Relaxed structures: NiO2

In NiO2, one Ni atom in 9 was replaced by Be, Hf or Ta. All runs used one cell of 27 atoms, in which the atoms and the lattice relaxed.

NiO2 (P-3m1), relaxed in SCAN+rVV10 (VASP):
{"group": "P-3m1", "cell": {"a": 2.769, "c": 4.238}, "sites": [["Ni", "1a", 0, 0, 0], ["O", "2d", "1/3", "2/3", 0.7772]]}

Be substituting for Ni in NiO2 (P-3m1), 1 in 9, spin-polarized, relaxed in r2SCAN+D3(BJ) (our DFT code) (doubtful):
{"group": "R-3m", "cell": {"a": 8.304, "c": 12.694}, "sites": [["Be", "3a", 0, 0, 0], ["Ni", "6c", 0, 0, 0.3326], ["Ni", "18f", 0, 0.332, 0], ["O", "18h", 0.1096, 0.2191, 0.9293], ["O", "18h", 0.111, 0.5555, 0.9258], ["O", "18h", 0.1111, 0.5555, 0.2596]]}

Be substituting for Ni in NiO2 (P-3m1), 1 in 9, spin-polarized, relaxed in rVV10 (our DFT code):
{"group": "R-3m", "cell": {"a": 8.492, "c": 12.552}, "sites": [["Be", "3a", 0, 0, 0], ["Ni", "6c", 0, 0, 0.3328], ["Ni", "18f", 0, 0.331, 0], ["O", "18h", 0.1091, 0.2182, 0.9274], ["O", "18h", 0.1105, 0.5552, 0.2577], ["O", "18h", 0.1111, 0.2222, 0.2577]]}

Be substituting for Ni in NiO2 (P-3m1), 1 in 9, spin-polarized, relaxed in r2SCAN+rVV10 (our DFT code):
{"group": "R-3m", "cell": {"a": 8.3, "c": 12.561}, "sites": [["Be", "3a", 0, 0, 0], ["Ni", "6c", 0, 0, 0.3326], ["Ni", "18f", 0, 0.332, 0], ["O", "18h", 0.1096, 0.2193, 0.9284], ["O", "18h", 0.111, 0.5555, 0.9249], ["O", "18h", 0.1111, 0.5555, 0.2588]]}

Be substituting for Ni in NiO2 (P-3m1), 1 in 9, spin-polarized, relaxed in SCAN+rVV10 (VASP):
{"group": "R-3m", "cell": {"a": 8.302, "c": 12.397}, "sites": [["Be", "3a", 0, 0, 0], ["Ni", "6c", 0, 0, 0.3332], ["Ni", "18f", 0, 0.3327, 0], ["O", "18h", 0.1096, 0.2191, 0.9275], ["O", "18h", 0.1109, 0.2219, 0.2571], ["O", "18h", 0.111, 0.5555, 0.2573]]}

Hf substituting for Ni in NiO2 (P-3m1), 1 in 9, relaxed in r2SCAN+D3(BJ) (our DFT code) (doubtful):
{"group": "R-3m", "cell": {"a": 8.465, "c": 13.52}, "sites": [["Hf", "3a", 0, 0, 0], ["Ni", "6c", 0, 0, 0.333], ["Ni", "18f", 0, 0.3385, 0], ["O", "18h", 0.0873, 0.5436, 0.5936], ["O", "18h", 0.1098, 0.2196, 0.5977], ["O", "18h", 0.1103, 0.2206, 0.2641]]}

Hf substituting for Ni in NiO2 (P-3m1), 1 in 9, relaxed in rVV10 (our DFT code):
{"group": "R-3m", "cell": {"a": 8.662, "c": 13.234}, "sites": [["Hf", "3a", 0, 0, 0], ["Ni", "6c", 0, 0, 0.3334], ["Ni", "18f", 0, 0.3382, 0], ["O", "18h", 0.0887, 0.5444, 0.5913], ["O", "18h", 0.1099, 0.2197, 0.5951], ["O", "18h", 0.1102, 0.2205, 0.2619]]}

Hf substituting for Ni in NiO2 (P-3m1), 1 in 9, relaxed in r2SCAN+rVV10 (our DFT code):
{"group": "R-3m", "cell": {"a": 8.46, "c": 13.349}, "sites": [["Hf", "3a", 0, 0, 0], ["Ni", "6c", 0, 0, 0.3331], ["Ni", "18f", 0, 0.3385, 0], ["O", "18h", 0.0872, 0.5436, 0.5926], ["O", "18h", 0.1098, 0.2196, 0.5967], ["O", "18h", 0.1103, 0.2206, 0.2632]]}

Hf substituting for Ni in NiO2 (P-3m1), 1 in 9, relaxed in SCAN+rVV10 (VASP):
{"group": "R-3m", "cell": {"a": 8.473, "c": 13.241}, "sites": [["Hf", "3a", 0, 0, 0], ["Ni", "6c", 0, 0, 0.3308], ["Ni", "18f", 0, 0.3391, 0], ["O", "18h", 0.0884, 0.5442, 0.5927], ["O", "18h", 0.1091, 0.2182, 0.5971], ["O", "18h", 0.1109, 0.2218, 0.2615]]}

Hf substituting for Ni in NiO2 (P-3m1), 1 in 9, relaxed in HSE06+D3(BJ) (our DFT code):
{"group": "R-3m", "cell": {"a": 8.407, "c": 13.474}, "sites": [["Hf", "3a", 0, 0, 0], ["Ni", "6c", 0, 0, 0.3332], ["Ni", "18f", 0, 0.3387, 0], ["O", "18h", 0.0864, 0.5432, 0.5941], ["O", "18h", 0.1098, 0.2197, 0.5981], ["O", "18h", 0.1102, 0.2204, 0.2647]]}

Ta substituting for Ni in NiO2 (P-3m1), 1 in 9, relaxed in r2SCAN+D3(BJ) (our DFT code) (doubtful):
{"group": "R-3m", "cell": {"a": 8.459, "c": 13.27}, "sites": [["Ni", "6c", 0, 0, 0.3329], ["Ni", "18f", 0, 0.3384, 0], ["O", "18h", 0.0982, 0.5491, 0.5926], ["O", "18h", 0.1094, 0.2188, 0.5965], ["O", "18h", 0.111, 0.5555, 0.9296], ["Ta", "3a", 0, 0, 0]]}

Ta substituting for Ni in NiO2 (P-3m1), 1 in 9, relaxed in rVV10 (our DFT code):
{"group": "R-3m", "cell": {"a": 8.654, "c": 13.015}, "sites": [["Ni", "6c", 0, 0, 0.333], ["Ni", "18f", 0, 0.3378, 0], ["O", "18h", 0.1001, 0.55, 0.5903], ["O", "18h", 0.1096, 0.2191, 0.5942], ["O", "18h", 0.111, 0.5555, 0.9273], ["Ta", "3a", 0, 0, 0]]}

Ta substituting for Ni in NiO2 (P-3m1), 1 in 9, relaxed in r2SCAN+rVV10 (our DFT code):
{"group": "R-3m", "cell": {"a": 8.455, "c": 13.109}, "sites": [["Ni", "6c", 0, 0, 0.333], ["Ni", "18f", 0, 0.3383, 0], ["O", "18h", 0.0982, 0.5491, 0.5917], ["O", "18h", 0.1094, 0.2189, 0.5955], ["O", "18h", 0.111, 0.5555, 0.9286], ["Ta", "3a", 0, 0, 0]]}

Ta substituting for Ni in NiO2 (P-3m1), 1 in 9, relaxed in SCAN+rVV10 (VASP):
{"group": "R-3m", "cell": {"a": 8.477, "c": 13.065}, "sites": [["Ni", "6c", 0, 0, 0.331], ["Ni", "18f", 0, 0.3391, 0], ["O", "18h", 0.0981, 0.5491, 0.592], ["O", "18h", 0.1088, 0.2176, 0.5963], ["O", "18h", 0.1102, 0.5551, 0.9274], ["Ta", "3a", 0, 0, 0]]}

Ta substituting for Ni in NiO2 (P-3m1), 1 in 9, relaxed in HSE06+D3(BJ) (our DFT code):
{"group": "R-3m", "cell": {"a": 8.401, "c": 13.272}, "sites": [["Ni", "6c", 0, 0, 0.3327], ["Ni", "18f", 0, 0.3385, 0], ["O", "18h", 0.0976, 0.5488, 0.5933], ["O", "18h", 0.1093, 0.2186, 0.5975], ["O", "18h", 0.1108, 0.5554, 0.9301], ["Ta", "3a", 0, 0, 0]]}

Ta substituting for Ni in NiO2 (P-3m1), 1 in 9, relaxed in rev-vdW-DF2 (CP2K):
{"group": "R-3m", "cell": {"a": 8.547, "c": 13.083}, "sites": [["Ni", "6c", 0, 0, 0.3326], ["Ni", "18f", 0, 0.3374, 0], ["O", "18h", 0.101, 0.5505, 0.5908], ["O", "18h", 0.1095, 0.2191, 0.5951], ["O", "18h", 0.1107, 0.5554, 0.9277], ["Ta", "3a", 0, 0, 0]]}
